Hexagonal Pd3Cu2In from first principles

Pd3Cu2In was modelled from Ag3Cu2In (P-6m2; itself made from Ag by substitution) by replacing Ag by Pd.

We optimised the atoms and lattice with plane-wave r2SCAN in our DFT code, keeping the symmetry. For comparison we relaxed it with PBEsol (our DFT code).

Computing times, on virtual CPUs of a shared AMD EPYC server
Method | k-points | One run
r2SCAN (our DFT code) | 15×15×3 | 58 s on 1 CPU
PBEsol (our DFT code) | 15×15×3 | 37 s on 1 CPU
mBEEF (VASP) | 15×15×3 | not given
r2SCAN+SOC (our DFT code) | 15×15×3 | 1.9 min on 1 CPU
HSE06 (our DFT code) | 12×12×3 | 55 s on 6 CPUs
HSE03 (our DFT code) | 12×12×3 | 42 s on 6 CPUs
One run is the wall time to compute the 6-atom cell from scratch, at fixed geometry with those k-points, plus any analysis of its bands, orbitals and charges, which differs between methods.

The plasma energy is the unscreened one, from the bands' slopes on the Fermi surface, which was sampled on a fine grid of its own, and not on the k-mesh. It is not the plasmon's energy, which is shifted by transitions between bands. Among metals that have been measured, Drude fits to optical data mostly come within 10% of such values for simple and noble metals. They are up to about 40% lower for transition metals and their compounds, and lower still for strongly correlated ones. The mean over directions is a root mean square. The product ρλ of resistivity and mean free path follows from the Fermi surface alone, which was sampled on a fine grid of its own, and not on the k-mesh. It assumes one mean free path λ for all electrons, and gives neither ρ nor λ by itself. The smaller it is, the less resistivity a thin film's or wire's surfaces add. As a guide to real films it is rough: among metals that have been measured, fits to resistivity against thickness match it for some, and are larger for most, at times tenfold. The mean over directions is a harmonic one, and can be far from the value in any one direction: here the values in the basal plane and along c differ by a factor of up to 2.6.

The crystal is hexagonal, P-6m2 (No. 187), with a = 2.838 Å, c = 12.992 Å. Its sites are Cu 2g (0, 0, 0.1715); Pd 2i (2/3, 1/3, 0.3263), 1b (0, 0, 1/2); In 1e (2/3, 1/3, 0).

At 0 K, PBEsol finds an imaginary vibration in a supercell of 300 atoms, which may only come from too few k-points. In r2SCAN it is unstable against its elements.

Formation energy (eV/atom): r2SCAN gives 0.089, PBEsol gives 0.100
Volume per atom (Å³): r2SCAN gives 15.11, PBEsol gives 14.75
Drude plasma energy (mean over directions), in eV: r2SCAN gives 5.12, PBEsol gives 5.13
Resistivity times mean free path, ρλ (mean over directions), in 10⁻¹⁶ Ω m²: r2SCAN gives 9.47, PBEsol gives 8.59

It has no band gap in r2SCAN, and the states at the Fermi level are mainly Pd d. It has none in HSE06 or HSE03 either.